Relaxed structures: CuZnAlO3

In CuZnAlO3, every Al atom was replaced by Sc, Ga or In. Each began in the structure of CuZnAlO3, and the atoms and the lattice relaxed within its symmetry.

CuZnAlO3 (P3m1), unstable to distortion according to a learned potential, relaxed in rev-vdW-DF2 (VASP):
{"group": "P3m1", "cell": {"a": 2.911, "c": 8.055}, "sites": [["Al", "1a", 0, 0, 0.3307], ["Cu", "1c", "2/3", "1/3", 0.6777], ["O", "1a", 0, 0, 0.8619], ["O", "1b", "1/3", "2/3", 0.4407], ["O", "1c", "2/3", "1/3", 0.196], ["Zn", "1b", "1/3", "2/3", 0.993]]}

CuZnScO3 (P3m1), unstable to distortion according to a learned potential, relaxed in rev-vdW-DF2 (VASP):
{"group": "P3m1", "cell": {"a": 3.173, "c": 7.478}, "sites": [["Cu", "1c", "2/3", "1/3", 0.6622], ["O", "1a", 0, 0, 0.8593], ["O", "1b", "1/3", "2/3", 0.48], ["O", "1c", "2/3", "1/3", 0.1901], ["Sc", "1a", 0, 0, 0.3391], ["Zn", "1b", "1/3", "2/3", 0.9692]]}

CuZnGaO3 (P3m1), unstable to distortion according to a learned potential, relaxed in rev-vdW-DF2 (VASP):
{"group": "P3m1", "cell": {"a": 3.005, "c": 7.937}, "sites": [["Cu", "1c", "2/3", "1/3", 0.6789], ["Ga", "1a", 0, 0, 0.3317], ["O", "1a", 0, 0, 0.8601], ["O", "1b", "1/3", "2/3", 0.4555], ["O", "1c", "2/3", "1/3", 0.1874], ["Zn", "1b", "1/3", "2/3", 0.9863]]}

CuZnInO3 (P3m1), unstable to distortion according to a learned potential, relaxed in r2SCAN+D3(BJ) (VASP):
{"group": "P3m1", "cell": {"a": 3.191, "c": 7.582}, "sites": [["Cu", "1c", "2/3", "1/3", 0.6804], ["In", "1a", 0, 0, 0.3345], ["O", "1a", 0, 0, 0.8578], ["O", "1b", "1/3", "2/3", 0.4887], ["O", "1c", "2/3", "1/3", 0.1729], ["Zn", "1b", "1/3", "2/3", 0.9656]]}

CuZnInO3 (P3m1), unstable to distortion according to a learned potential, relaxed in rev-vdW-DF2 (VASP):
{"group": "P3m1", "cell": {"a": 3.22, "c": 7.663}, "sites": [["Cu", "1c", "2/3", "1/3", 0.6782], ["In", "1a", 0, 0, 0.3346], ["O", "1a", 0, 0, 0.857], ["O", "1b", "1/3", "2/3", 0.491], ["O", "1c", "2/3", "1/3", 0.174], ["Zn", "1b", "1/3", "2/3", 0.9653]]}

CuZnGaO3 (P3m1), held on the lattice of CuZnAlO3, relaxed in r2SCAN+D3(BJ) (VASP):
{"group": "P3m1", "cell": {"a": 2.882, "c": 7.953}, "sites": [["Cu", "1c", "2/3", "1/3", 0.6783], ["Ga", "1a", 0, 0, 0.3314], ["O", "1a", 0, 0, 0.8593], ["O", "1b", "1/3", "2/3", 0.4559], ["O", "1c", "2/3", "1/3", 0.1859], ["Zn", "1b", "1/3", "2/3", 0.9892]]}

CuZnGaO3 (P3m1), held on the lattice of CuZnAlO3, relaxed in rev-vdW-DF2 (VASP):
{"group": "P3m1", "cell": {"a": 2.911, "c": 8.055}, "sites": [["Cu", "1c", "2/3", "1/3", 0.6785], ["Ga", "1a", 0, 0, 0.3314], ["O", "1a", 0, 0, 0.8587], ["O", "1b", "1/3", "2/3", 0.4558], ["O", "1c", "2/3", "1/3", 0.1862], ["Zn", "1b", "1/3", "2/3", 0.9893]]}
